Relaxed structures: V3CrSe8

Sheets with different numbers of (0001) layers were taken from layered V3CrSe8, stacked as in the bulk. Each sheet stands free in vacuum, and its atoms and in-plane lattice relaxed.

A sheet of V3CrSe8 (R-3m), 1 layer, spin-polarized, relaxed in r2SCAN+rVV10:
12
Lattice="6.841 0 0 -3.4205 5.9245 0 0 0 16.1516" pbc="T T F"
Se 0 3.95 6.546
Se 1.707 0.985 6.561
Se 5.134 0.985 6.561
Se 3.42 3.954 6.561
Cr 0 0 8.076
V 3.42 0 8.076
V -1.71 2.962 8.076
V 1.71 2.962 8.076
Se 0 1.971 9.591
Se 3.42 1.975 9.606
Se -1.714 4.939 9.591
Se 1.714 4.939 9.591

A sheet of V3CrSe8 (R-3m), 1 layer, spin-polarized, relaxed in rVV10:
12
Lattice="6.7694 0 0 -3.3847 5.8625 0 0 0 16.1516" pbc="T T F"
Se 1.687 0.974 6.502
Se 5.082 0.974 6.502
Se 0 3.908 6.491
Se 3.385 3.914 6.502
Cr 0 0 8.076
V 3.385 0 8.076
V -1.692 2.931 8.076
V 1.692 2.931 8.076
Se 0 1.948 9.649
Se -1.697 4.888 9.649
Se 1.697 4.888 9.649
Se 3.385 1.954 9.66

A sheet of V3CrSe8 (R-3m), 2 layers, spin-polarized, relaxed in r2SCAN+rVV10:
24
Lattice="6.8438 0 0 -3.4219 5.9269 0 0 0 22.4888" pbc="T T F"
Se 1.707 0.986 6.599
Se 5.137 0.986 6.599
Se 0 3.951 6.583
Se 3.422 3.956 6.599
Cr 0 0 8.116
V 3.422 0.001 8.115
V 1.712 2.963 8.115
V 5.132 2.963 8.115
Se 0 1.973 9.629
Se 3.422 1.976 9.641
Se -1.713 4.94 9.629
Se 1.713 4.94 9.629
Se 0 0 12.848
Se 3.422 0.002 12.86
Se 1.713 2.962 12.86
Se 5.131 2.962 12.86
V 0 1.975 14.373
Cr 3.422 1.976 14.373
V -1.712 4.94 14.373
V 1.712 4.94 14.373
Se 1.715 0.99 15.89
Se 5.129 0.99 15.89
Se 3.422 3.947 15.89
Se 0 3.951 15.906

A sheet of V3CrSe8 (R-3m), 2 layers, spin-polarized, relaxed in rVV10:
24
Lattice="6.8088 0 0 -3.4044 5.8966 0 0 0 22.4888" pbc="T T F"
Se 1.695 0.979 6.501
Se 5.114 0.979 6.501
Se 0 3.931 6.497
Se 3.404 3.939 6.501
Cr 0 0 8.074
V 3.404 0 8.076
V -1.703 2.948 8.076
V 1.703 2.948 8.076
Se 0 1.959 9.642
Se 3.404 1.966 9.644
Se -1.708 4.917 9.642
Se 1.708 4.917 9.642
Se 0 0 12.845
Se 3.404 0.007 12.847
Se 1.708 2.945 12.847
Se 5.101 2.945 12.847
V 0 1.965 14.412
Cr 3.404 1.966 14.415
V -1.703 4.914 14.412
V 1.703 4.914 14.412
Se 1.709 0.987 15.988
Se 5.1 0.987 15.988
Se 0 3.931 15.992
Se 3.404 3.923 15.988
